Trigonal Ca4ZnSn2 from first principles

The starting structure is a calculated one from the Alexandria database (agm006007979).

VASP relaxed the cell in r2SCAN, with PBE PAW potentials (Ca_sv, Zn, Sn_d), a 520 eV cutoff, Gaussian smearing of 0.1 eV. A copy was also relaxed with PBEsol (GPAW) and the machine-learned potential PET-OMat-S.

Computing times, on virtual CPUs of a shared AMD EPYC server
Method | k-points | One run
r2SCAN (VASP) | 9×9×9 | not given
r2SCAN (GPAW) | 9×9×9 | 55 min on 8 CPUs
PBEsol (GPAW) | 9×9×9 | 10 min on 8 CPUs
MS1 (VASP) | 9×9×9 | not given
HSE06 (VASP) | 3×3×3 | not given
HSE12s (VASP) | 3×3×3 | not given
PET-OMat-S | n/a | under 1 s on 1 CPU
One run is the wall time to compute the 7-atom cell from scratch, at fixed geometry with those k-points, plus any analysis of its bands, orbitals and charges, which differs between methods. Semilocal runs correct the energies, forces and stresses of HSE06 (VASP) and HSE12s (VASP) for a coarse k-mesh, and a single run's time leaves them out.

data_Ca4ZnSn2
_symmetry_space_group_name_H-M 'R-3m'
_symmetry_Int_Tables_number 166
_cell_length_a 5.34
_cell_length_b 5.34
_cell_length_c 26.109
_cell_angle_alpha 90
_cell_angle_beta 90
_cell_angle_gamma 120
loop_
_atom_site_label
_atom_site_fract_x
_atom_site_fract_y
_atom_site_fract_z
Ca1 0 0 0.1238
Ca2 0 0 0.374
Zn1 0 0 0
Sn1 0 0 0.2488

At 0 K, PET-OMat-S finds no imaginary vibration in a supercell of 28 atoms.

Property | r2SCAN | PBEsol | PET-OMat-S
Formation energy (eV/atom) | −0.632 | −0.566 | −0.561
Volume per atom (Å³) | 30.70 | 29.60 | 31.00
Bulk modulus (GPa) | n/a | n/a | 32

It has no band gap in r2SCAN. It has none in HSE06 or HSE12s either.